Relaxed structures: ZnGeP2

In ZnGeP2, every Zn atom was replaced by Be or Mg. Each began in the structure of ZnGeP2, and the atoms and the lattice relaxed within its symmetry.

BeGeP2 (I-42d), relaxed in LDA (GPAW):
{"group": "I-42d", "cell": {"a": 5.131, "c": 10.305}, "sites": [["Be", "4a", 0, 0, 0], ["Ge", "4b", 0, 0, 0.5], ["P", "8d", 0.2201, 0.75, 0.125]]}
